Computed properties of SrWGaO5 (C2/c)

The starting structure is a calculated one from the Alexandria database (agm005065352).

We optimised the atoms and lattice with plane-wave r2SCAN in our DFT code, keeping the symmetry. We then ran the hybrid HSE06 (our DFT code) on the result. For comparison we relaxed it with PBEsol (our DFT code).

Computing times, on virtual CPUs of a shared AMD EPYC server
Method | k-points | One run
r2SCAN (our DFT code) | 6×6×5 | 1.9 min on 1 CPU
r2SCAN (VASP) | 6×6×5 | not given
PBEsol (our DFT code) | 6×6×5 | 60 s on 1 CPU
rMS-RPBEl (VASP) | 6×6×5 | not given
r2SCAN (our DFT code, second run) | 6×6×5 | 2.2 min on 4 CPUs
HSE06 (our DFT code) | 6×6×5 | 72 s on 8 CPUs
HISS (our DFT code) | 6×6×5 | 81 s on 8 CPUs
One run is the wall time to compute the 16-atom cell from scratch, at fixed geometry with those k-points, plus any analysis of its bands, orbitals and charges, which differs between methods.

HSE06 tends to make a metal's bands too wide and its moments too large, so a GGA is often nearer to measurement. The density of states is a broadened average over interpolated bands, and can be 20% or more from the value at the Fermi level itself.

Property | Method and value
Formation energy (eV/atom) | r2SCAN gives −2.491, PBEsol gives −2.349
Volume per atom (Å³) | r2SCAN gives 13.38, PBEsol gives 13.32
Bulk modulus (GPa) | PBEsol gives 110
Density of states within 0.4 eV of E_F (states/eV per atom) | r2SCAN gives 0.32, HSE06 gives 0.21, PBEsol gives 0.36
Shear modulus (GPa) | PBEsol gives 45
Debye temperature from elasticity (K) | PBEsol gives 366

It has no band gap in r2SCAN, and the states at the Fermi level are mainly W d. It has none in HSE06 or HISS either.

At 0 K, PBEsol finds no imaginary vibration at the zone centre.

The crystal is monoclinic (C2/c). Its primitive cell in extended XYZ format, in Å:
16
Lattice="3.437 -4.5752 0.0336 3.437 4.5752 0.0336 -3.1016 0 6.7745" pbc="T T T"
O 1.111 -4.135 5.114
O 2.662 4.135 1.727
O 3.81 -2.712 0.685
O -0.037 2.712 6.157
O 1.513 -2.712 2.77
O 2.259 2.712 4.072
O 3.543 -0.544 2.846
O 0.229 0.544 3.995
O 1.78 -0.544 0.608
O 1.993 0.544 6.234
Ga 1.111 1.724 5.114
Ga 2.662 -1.724 1.727
Sr 1.111 -1.586 5.114
Sr 2.662 1.586 1.727
W -1.551 0 3.387
W 0 0 0